Relaxed structures: In3Ga2PSb4

Films of In3Ga2PSb4 were cut with (010) or (100) faces. Each has the bulk's composition, and bare surfaces. Indices refer to the conventional cell of the ordered crystal (Imm2). The in-plane lattice was held at the bulk's, and all atoms relaxed.

The (010) surface of In3Ga2PSb4 (Imm2), 8.8 Å film, relaxed in r2SCAN:
40
Lattice="31.3764 0 0 0 4.4111 0 0 0 19.6058" pbc="T T F"
Sb 17.4 0 5.849
P 23.439 0 6.049
Sb 30.232 0 6.138
Sb 10.345 0 6.252
Ga 22.412 2.206 6.596
Sb 5.035 0 6.775
In 15.973 2.206 6.777
In 28.725 2.206 6.925
In 9.104 2.206 7.42
Ga 3.753 2.206 7.517
Ga 18.802 0 8.118
Sb 20.334 2.206 8.233
In 24.74 0 8.252
In 12.109 0 8.476
Sb 13.869 2.206 8.619
Sb 26.461 2.206 8.566
In 31.369 0 8.747
Ga 6.205 0 9.179
Sb 1.713 2.206 9.17
P 7.433 2.206 9.312
P 23.121 0 10.294
Sb 17.401 0 10.436
Ga 21.893 2.206 10.427
In 15.681 2.206 10.859
Sb 10.773 0 11.039
Sb 29.557 0 10.987
In 27.798 2.206 11.13
Sb 4.646 0 11.372
In 9.052 2.206 11.353
Ga 3.113 2.206 11.488
Ga 19.441 0 12.088
In 24.792 0 12.186
In 13.037 0 12.681
In 0.285 0 12.829
Sb 20.723 2.206 12.831
Ga 6.724 0 13.01
Sb 26.033 2.206 13.354
Sb 14.543 2.206 13.467
P 7.751 2.206 13.557
Sb 1.712 2.206 13.757

The (010) surface of In3Ga2PSb4 (Imm2), 8.8 Å film, relaxed in PBEsol:
40
Lattice="31.1934 0 0 0 4.3912 0 0 0 19.6058" pbc="T T F"
Sb 17.283 0 5.845
P 23.32 0 6.052
Sb 30.065 0 6.147
Sb 10.262 0 6.256
Ga 22.305 2.196 6.617
Sb 5.031 0 6.793
In 15.879 2.196 6.811
In 28.572 2.196 6.966
In 9.043 2.196 7.454
Ga 3.756 2.196 7.555
Ga 18.679 0 8.106
Sb 20.209 2.196 8.226
In 24.595 0 8.254
In 12.019 0 8.465
Sb 13.775 2.196 8.637
Sb 26.309 2.196 8.59
In 31.18 0 8.748
Ga 6.171 0 9.201
Sb 1.7 2.196 9.189
P 7.377 2.196 9.336
P 22.973 0 10.27
Sb 17.297 0 10.417
Ga 21.768 2.196 10.405
In 15.583 2.196 10.857
Sb 10.712 0 11.016
Sb 29.372 0 10.969
In 27.616 2.196 11.141
Sb 4.612 0 11.379
In 8.999 2.196 11.351
Ga 3.083 2.196 11.5
Ga 19.352 0 12.051
In 24.64 0 12.152
In 12.975 0 12.64
In 0.283 0 12.794
Sb 20.628 2.196 12.813
Ga 6.708 0 12.988
Sb 25.859 2.196 13.35
Sb 14.469 2.196 13.459
P 7.723 2.196 13.554
Sb 1.687 2.196 13.761
